Relaxed structures: GeSb2Se4

The crystal structure of GeSb2Se4 was changed from I-4m2 to R-3m or R3m. The composition was held, and the atoms and the lattice relaxed within each structure's symmetry.

GeSb2Se4 (I-4m2), unstable to distortion according to a learned potential, relaxed in rev-vdW-DF2 (VASP):
{"group": "I-4m2", "cell": {"a": 5.714, "c": 11.251}, "sites": [["Ge", "2a", 0, 0, 0], ["Sb", "2b", 0, 0, 0.5], ["Sb", "2d", 0, 0.5, 0.75], ["Se", "4e", 0, 0, 0.247], ["Se", "4f", 0, 0.5, 0.0054]]}
